Computed properties of HIrS2 (R3m)

The starting structure is a calculated one from the Alexandria database (agm003078180).

r2SCAN: meta-GGA DFT (VASP), gave the structure
HSE06: hybrid DFT (VASP), at the r2SCAN geometry
PBEsol: plane-wave DFT (Quantum ESPRESSO), relaxed for itself

Computing times, on virtual CPUs of a shared Intel Xeon server
Method | k-points | One run
r2SCAN (VASP) | 9×9×9 | not given
r2SCAN (GPAW) | 9×9×9 | 2.5 min on 8 CPUs
PBEsol (Quantum ESPRESSO) | 9×9×9 | not given
TASK (VASP) | 9×9×9 | not given
TPSS (VASP) | 9×9×9 | not given
HSE06 (VASP) | 5×5×5 | not given
HSEsol (VASP) | 5×5×5 | not given
RPA@r2SCAN (VASP) | n/a | not given
One run is the wall time to compute the 4-atom cell from scratch, at fixed geometry with those k-points, plus any analysis of its bands, orbitals and charges, which differs between methods. The RPA's time for a cell covers about twenty starts of its program, on the primitive cell and several k-meshes, which count as one run.

Spin-orbit coupling is left out of the properties listed below, though the crystal holds Ir. The formation energy's elemental references include the S8 molecule.

data_HIrS2
_symmetry_space_group_name_H-M 'R3m'
_symmetry_Int_Tables_number 160
_cell_length_a 3.627
_cell_length_b 3.627
_cell_length_c 17.625
_cell_angle_alpha 90
_cell_angle_beta 90
_cell_angle_gamma 120
loop_
_atom_site_label
_atom_site_fract_x
_atom_site_fract_y
_atom_site_fract_z
H1 0 0 0.4723
S1 0 0 0.3936
S2 0 0 0.5991
Ir1 0 0 0.0005

Ir has 6 S at 2.34 to 2.41 Å.

Property | r2SCAN | HSE06 | PBEsol
Band gap (eV) | 1.62 | 2.53 | 1.18
Formation energy (eV/atom) | −0.368 | n/a | −0.362
Volume per atom (Å³) | 16.74 | n/a | 16.01
Harmonic-mean electron mass (m_e) | 0.494 | n/a | 0.478
Harmonic-mean hole mass (m_e) | 0.96 | n/a | 0.92

In r2SCAN the gap is indirect; the valence edge is mainly Ir d and S p; the conduction edge is mainly Ir d. The machine-learned potential MACE-MPA-0 disagrees on the volume per atom, giving 18.33 Å³. TPSS in the program VASP disagrees on the formation energy, giving −0.214 eV/atom.

At 0 K, the machine-learned potential MACE-MPA-0 finds no imaginary vibration in a supercell of 32 atoms. The RPA's numerical error is about 5 meV per atom in a crystal with a clear gap and 15 in one without, or at times three times that, so it doesn't resolve smaller differences. In RPA@r2SCAN (VASP), at the r2SCAN geometry, this crystal's formation energy from the elements is −0.355 eV/atom.